Tetragonal Sr3Al2Se6 from first principles

Sr3Al2Se6 was modelled from Sr3Al2O6 (I4/mmm) by replacing O by Se.

Our DFT code relaxed the cell in r2SCAN, with our DFT code's soft PAW datasets, plane waves to 500 eV, Gaussian smearing of 0.1 eV. A copy was also relaxed with PBEsol (our DFT code), the machine-learned potential MACE-MPA-0 and TM (VASP).

Computing times, on virtual CPUs of a shared AMD EPYC server
Method | k-points | One run
r2SCAN (our DFT code) | 7×7×7 | 1.9 min on 1 CPU
r2SCAN (VASP) | 7×7×7 | not given
PBEsol (our DFT code) | 7×7×7 | 75 s on 1 CPU
TM (VASP) | 7×7×7 | not given
LAK (VASP) | 7×7×7 | not given
HISS (our DFT code) | 4×4×4 | 48 s on 4 CPUs
HSE06 (our DFT code) | 7×7×7 | 42 s on 16 CPUs
MACE-MPA-0 | n/a | under 1 s on 1 CPU
One run is the wall time to compute the 11-atom cell from scratch, at fixed geometry with those k-points, plus any analysis of its bands, orbitals and charges, which differs between methods.

A machine-learned potential finds that this structure, once disturbed, distorts and gains at least 70 meV per atom. TM is Tao and Mo's meta-GGA, which comes from an expansion of the density matrix. The density of states is a broadened average over interpolated bands, and can be 20% or more from the value at the Fermi level itself.

Tetragonal, I4/mmm (No. 139), with a = 4.867 Å, c = 25.087 Å
Se 4e (0, 0, 0.2971), 8g (0, 1/2, 0.0817)
Al 4e (0, 0, 0.3899)
Sr 2a (0, 0, 0), 4e (0, 0, 0.1728)

Property | r2SCAN | PBEsol | MACE-MPA-0 | TM
Formation energy (eV/atom) | −1.613 | −1.396 | −1.420 | −1.439
Volume per atom (Å³) | 27.01 | 26.29 | 27.31 | 26.52
Bulk modulus (GPa) | n/a | n/a | 47 | n/a
Density of states within 0.4 eV of E_F (states/eV per atom) | 0.09 | 0.12 | n/a | 0.11
Highest phonon at Γ (cm⁻¹) | n/a | 395 | 375 | n/a

It has no band gap in r2SCAN, and the states at the Fermi level are mainly Se p. It has none in HSE06 either.

At 0 K, PBEsol finds almost no stiffness against one strain.